NbNi12Ga3 (P4/mmm)

The starting structure is Materials Project mp-1220743.

Method
VASP relaxed the atoms and the lattice in PBE, with PBE PAW potentials (Ni_pv, Ga_d, Nb_pv), a 520 eV cutoff, Gaussian smearing of 0.1 eV and 7×7×2 k-points along the computed cell's own vectors. The spins are collinear and spin–orbit coupling is left out, so no moment has an orbital part. An atom's moment is the part within a sphere round it, so the atoms' moments needn't add up to the cell's. In a test, a search of spin orders like the one below ended with antiparallel spins for three in four known antiferromagnets, and with parallel ones for seven in eight ferromagnets.

Computing times, on virtual CPUs of a shared server
Method | k-points | Work | Runs | Total CPU time
PBE (VASP) | 7×7×2 | 1 cell of 16 atoms, relaxed | 6 | 3.7 h
A total includes any relaxation, mostly from another method's geometry, and further runs for band edges, spin states, other properties or references, whose cells and meshes can differ.

The PBE formation energy is against the pure elements, each relaxed by the same method, and has no fitted corrections. In a test on known compounds, such values lay typically 0.05 eV per atom from measured enthalpies, and over 0.18 in one case of ten. It doesn't show whether the crystal is stable against other compounds.

Results
Property | Method and value
Net spin moment of the 16-atom cell | PBE gives 1.40 μB
Formation energy | PBE gives −0.305 eV/atom
Volume | PBE gives 11.66 Å³ per atom

In PBE the state given has parallel spins, and no gap or one of under 0.1 eV. Its spins started with sizes of 1.5 μB on Ni. The crystal was first relaxed from a start with parallel spins, and two other patterns of signs were then tried at that geometry. The lower lay 2 meV per atom of Ni below the first state, so it was relaxed in its turn and is the one given. The first had no atom with a moment of 0.1 μB or more, with a net moment of 0.01 μB for this cell. So small a difference leaves the true order open. The relaxation kept the symmetry of the atoms and their starting spins. Any distortions of under 0.02 Å were then averaged out.

Structure
The crystal is tetragonal, P4/mmm (No. 123), with a = 3.617 Å, c = 14.257 Å. These and the sites are of the conventional cell, and the computed one has 16 atoms.

Element | Site | Position | Spin moment in PBE (μB)
Ni | 1c | 1/2, 1/2, 0 | 0.00
Ni | 2h | 1/2, 1/2, 0.2529 | 0.12
Ni | 1d | 1/2, 1/2, 1/2 | 0.30
Ni | 4i | 0, 1/2, 0.1286 | 0.04
Ni | 4i | 0, 1/2, 0.3767 | 0.22
Ga | 2g | 0, 0, 0.2552 | −0.01
Ga | 1b | 0, 0, 1/2 | −0.02
Nb | 1a | 0, 0, 0 | −0.02